Relaxed structures: Ge4Si3C

The amount of Sb in Ge4Si3C was varied, by putting it in place of one Ge atom (site 2 of 4) in cells of 32, 16 and 8 atoms. In each cell the atoms and the lattice relaxed.

Ge4Si3C (Pm), relaxed in PBE (GPAW):
{"group": "Pm", "cell": {"a": 6.573, "b": 3.767, "c": 6.597, "beta": 109.2}, "sites": [["C", "1b", 0.9946, 0.5, 0.4941], ["Ge", "1a", 0.4974, 0, 0.4899], ["Ge", "1a", 0.6287, 0, 0.8717], ["Ge", "1b", 0.1072, 0.5, 0.8393], ["Ge", "1b", 0.5, 0.5, 0.012], ["Si", "1a", 0.0015, 0, 0.0065], ["Si", "1a", 0.0969, 0, 0.3933], ["Si", "1b", 0.6736, 0.5, 0.3931]]}

Sb substituting for Ge (site 2 of 4) in Ge4Si3C (Pm), 6.25% Sb, relaxed in PBE (GPAW):
32
Lattice="4.4138 0 6.2443 -2.1891 7.6322 6.2316 -2.1891 -7.6322 6.2316" pbc="T T T"
Si 0.017 0 0.036
Ge -1.061 -1.914 3.132
Sb 2.135 0 3.105
Ge -1.061 1.914 3.132
Si 1.048 -2.026 4.272
Si 1.048 2.026 4.272
Si -2.15 -3.815 6.249
C 1.072 -1.941 6.243
C 1.072 1.941 6.243
Si -2.15 3.815 6.249
Si -2.15 0 6.253
Si 0.2 -3.832 6.835
Si 0.2 3.832 6.835
Ge 3.123 -1.926 6.919
Si 0.196 0 6.858
Ge 3.123 1.926 6.919
Ge -0.035 -3.813 9.336
Ge -3.192 -1.943 9.319
Ge -0.041 0 9.343
Ge -3.192 1.943 9.319
Ge -0.035 3.813 9.336
Ge 2.192 -3.833 10.172
Ge 2.194 0 10.176
Ge 2.192 3.833 10.172
Si -1.052 -1.911 10.407
Si -1.052 1.911 10.407
C -1.103 -1.913 12.403
C -1.103 1.913 12.403
Si -1.965 0 12.905
Ge 0.934 -1.906 13.117
Ge 0.934 1.906 13.117
Ge 0.159 0 16.424

Sb substituting for Ge (site 2 of 4) in Ge4Si3C (Pm), 12.5% Sb, relaxed in PBE (GPAW):
16
Lattice="0 7.7084 0 2.2101 -3.8542 -6.2867 -6.5934 3.8542 0.013" pbc="T T T"
Si -4.302 3.854 -6.231
Si -4.372 7.708 -6.25
Si -1.966 0 -5.857
Si -1.947 3.854 -5.675
Ge 0.94 -1.901 -5.615
Ge 0.94 1.901 -5.615
Ge -2.219 3.854 -3.171
Sb -2.351 7.708 -3.176
Ge -5.452 1.919 -3.132
Ge -5.452 5.789 -3.132
Ge 0.042 0 -2.302
Ge 0.004 3.854 -2.29
Si -3.342 2.079 -1.987
Si -3.342 5.629 -1.987
C -3.316 1.995 -0.022
C -3.316 5.714 -0.022

Sb substituting for Ge (site 2 of 4) in Ge4Si3C (Pm), 25% Sb, relaxed in PBE (GPAW):
8
Lattice="0 3.8794 0 -2.3103 0 6.4686 6.5766 0 -0.1245" pbc="T T T"
Si 0.105 0 0.027
Si 2.529 0 0.365
Ge 5.375 1.94 0.607
Sb 1.906 0 3.076
Ge 5.392 1.94 3.123
Ge 4.293 0 4.015
Si 0.891 1.94 4.471
C 1.018 1.94 6.397
